Pb4Sn2S2Te3Se (Cm)

Pb4Sn2S2Te3Se was built from Pb2SnSTe2 (P3m1; itself made from PbTe by substitution) by replacing 25% of the Te by Se in an ordered pattern.

Structure relaxed by PBEsol in our DFT code. Also run on that structure: r2SCAN (VASP). Relaxed separately: the hybrid HSE06 (our DFT code) and the machine-learned potential SevenNet-l3i5.

Computing times, on virtual CPUs of a shared AMD EPYC server
Method | k-points | One run
PBEsol (our DFT code) | 6×6×6 | 2.3 min on 2 CPUs
r2SCAN (VASP) | 6×6×6 | not given
HSE03 (our DFT code) | 3×3×3 | 70 s on 2 CPUs
HSE06 (our DFT code) | 4×4×4 | 87 s on 6 CPUs
SevenNet-l3i5 | n/a | under 1 s on 1 CPU
One run is the wall time to compute the 12-atom cell from scratch, at fixed geometry with those k-points, plus any analysis of its bands, orbitals and charges, which differs between methods. Semilocal runs correct the energies, forces and stresses of HSE06 (our DFT code) for a coarse k-mesh, and a single run's time leaves them out.

Spin-orbit coupling is left out of the properties listed below, though the crystal holds Pb and Te. The formation energy's elemental references include the S8 molecule. The HSE06 k-mesh is coarse, which can put its gap about 0.1 eV off.

The crystal is monoclinic (Cm). Its primitive cell in POSCAR format:
Pb4Sn2S2Te3Se
1.0
-4.3466 0 0
0 7.5542 0.0038
2.1733 -3.7824 -10.64
S Sn Se Te Pb
2 2 1 3 4
Direct
0.3368 0.0033 0.6735
0.8397 0.5186 0.6794
0.9084 0.2209 0.8169
0.4086 0.747 0.8171
0.9893 0.9946 0.9785
0.4917 0.4939 0.9835
0.6743 0.0151 0.3487
0.1672 0.5007 0.3344
0.761 0.7536 0.5219
0.2662 0.2689 0.5323
0.0816 0.7542 0.1632
0.5752 0.2292 0.1505

Property | Method and value
Band gap (eV) | PBEsol gives 0.13, HSE06 gives 0.81, r2SCAN gives 0.40
Formation energy (eV/atom) | PBEsol gives −0.412, HSE06 gives −0.431, SevenNet-l3i5 gives −0.424
Volume per atom (Å³) | PBEsol gives 29.11, HSE06 gives 30.63, SevenNet-l3i5 gives 30.82

The PBEsol gap is so narrow that the bands may be crossed or inverted.

Its PBEsol energy of mixing from Pb2SnSTe2 and Pb2SnSSe2 in the P3m1 structure is +7 meV/atom.